Crystal record: Ca2Lu2O5 (P4/mmm)

This crystal was derived from Ba2Lu2O5 (P4/mmm) by replacing Ba by Ca.

Structure relaxed by HSE06 in our DFT code. Relaxed separately: r2SCAN (our DFT code), the hybrid HISS+SOC (our DFT code) and the machine-learned potential MACE-MPA-0.

Computing times, on virtual CPUs of a shared AMD EPYC server
Method | k-points | One run
HSE06 (our DFT code) | 7×7×3 | 57 s on 2 CPUs
r2SCAN (our DFT code) | 7×7×3 | 26 s on 1 CPU
mBJ (VASP) | 7×7×3 | not given
HISS+SOC (our DFT code) | 4×4×2 | 3.9 min on 2 CPUs
MACE-MPA-0 | n/a | under 1 s on 1 CPU
One run is the wall time to compute the 9-atom cell from scratch, at fixed geometry with those k-points, plus any analysis of its bands, orbitals and charges, which differs between methods. Semilocal runs correct the energies, forces and stresses of HISS+SOC (our DFT code) for a coarse k-mesh, and a single run's time leaves them out.

A machine-learned potential finds that this structure, once disturbed, distorts and gains at least 161 meV per atom. HISS is a doubly range-separated hybrid on PBE, with exact exchange only at middle range.

The crystal is tetragonal, P4/mmm (No. 123), with a = 4.181 Å, c = 7.881 Å. Its sites are O 1c (1/2, 1/2, 0), 4i (0, 1/2, 0.311); Ca 1a (0, 0, 0), 1b (0, 0, 1/2); Lu 2h (1/2, 1/2, 0.262). Lu has 5 O at 2.06 to 2.13 Å.

Property | HSE06 | r2SCAN | HISS+SOC | MACE-MPA-0
Band gap (eV) | 3.13 | 2.28 | 4.00 | n/a
Formation energy (eV/atom) | −3.008 | −3.213 | n/a | −3.192
Volume per atom (Å³) | 15.30 | 15.15 | 15.16 | 15.39
Harmonic-mean electron mass (m_e) | 0.390 | 0.404 | 0.412 | n/a
Harmonic-mean hole mass (m_e) | 1.32 | n/a | n/a | n/a
Highest TO phonon at Γ (cm⁻¹) | n/a | n/a | 767 | 734

In HSE06 the gap is indirect. mBJ in the program VASP disagrees on the harmonic-mean electron mass, giving 1.612 m_e.

At 0 K, HSE06 finds it unstable against strain.